Orthorhombic SmCo2Si from first principles

The starting structure is that of LuPt2Si (Pnma), with Lu replaced by Sm, and Pt replaced by Co.

Method
VASP relaxed the atoms and the lattice in PBE, with PBE PAW potentials (Si, Co, Sm_3), a 520 eV cutoff, Gaussian smearing of 0.1 eV and 4×4×5 k-points along the computed cell's own vectors. The spins are collinear and spin–orbit coupling is left out, so no moment has an orbital part. An atom's moment is the part within a sphere round it, so the atoms' moments needn't add up to the cell's. In a test, a search of spin orders like the one below ended with antiparallel spins for three in four known antiferromagnets, and with parallel ones for seven in eight ferromagnets.

Computing times, on virtual CPUs of a shared Intel Xeon server
Method | k-points | Work | Runs | Total CPU time
PBE (VASP) | 4×4×5 | 1 cell of 16 atoms, relaxed | 5 | 72 min
A total includes any relaxation, mostly from another method's geometry, and further runs for band edges, spin states, other properties or references, whose cells and meshes can differ.

A machine-learned potential finds that the relaxed structure, once disturbed, distorts and gains about 20 meV per atom or more. The 4f electrons of Sm are frozen in the core, as in Sm³⁺, so no computed moment includes theirs. By Hund's rules the free ion has 0.71 μB, from spin and orbit together, and a crystal's field can lower that. The PBE formation energy is against the pure elements, each relaxed by the same method, and has no fitted corrections. In a test on known compounds, such values lay typically 0.05 eV per atom from measured enthalpies, and over 0.18 in one case of ten. It doesn't show whether the crystal is stable against other compounds.

Structure
The crystal is orthorhombic (Pnma). Its 16-atom cell in POSCAR format:
SmCo2Si
1.0
7.1256 0 0
0 6.3046 0
0 0 5.5411
Si Co Sm
4 8 4
Direct
0.122 0.75 0.6513
0.622 0.75 0.8487
0.878 0.25 0.3487
0.378 0.25 0.1513
0.3351 0.5578 0.9069
0.8351 0.9422 0.5931
0.6649 0.0578 0.0931
0.1649 0.4422 0.4069
0.6649 0.4422 0.0931
0.1649 0.0578 0.4069
0.3351 0.9422 0.9069
0.8351 0.5578 0.5931
0.4686 0.75 0.3533
0.9686 0.75 0.1467
0.5314 0.25 0.6467
0.0314 0.25 0.8533

Spin moments in μB, without the 4f electrons of Sm, in the same order of atoms:
PBE: −0.01 −0.01 −0.01 −0.01 0.47 0.47 0.47 0.47 0.47 0.47 0.47 0.47 −0.05 −0.05 −0.05 −0.05

Results
Property | Method and value
Net spin moment of the 16-atom cell, without the 4f electrons of Sm | PBE gives 3.33 μB
Formation energy | PBE gives −0.440 eV/atom
Volume | PBE gives 15.56 Å³ per atom

In PBE the state given has parallel spins, and no gap or one of under 0.1 eV. Its spins started with sizes of 2.5 μB on Co. The crystal was first relaxed from a start with parallel spins, and two other patterns of signs were then tried at that geometry. The first state is the one given. The nearest other had no atom with a moment of 0.1 μB or more, with a net moment of 0.00 μB for this cell, and lay 4 meV per atom of Co above it. So small a difference leaves the true order open. The relaxation kept the symmetry of the atoms and their starting spins. Any distortions of under 0.02 Å were then averaged out.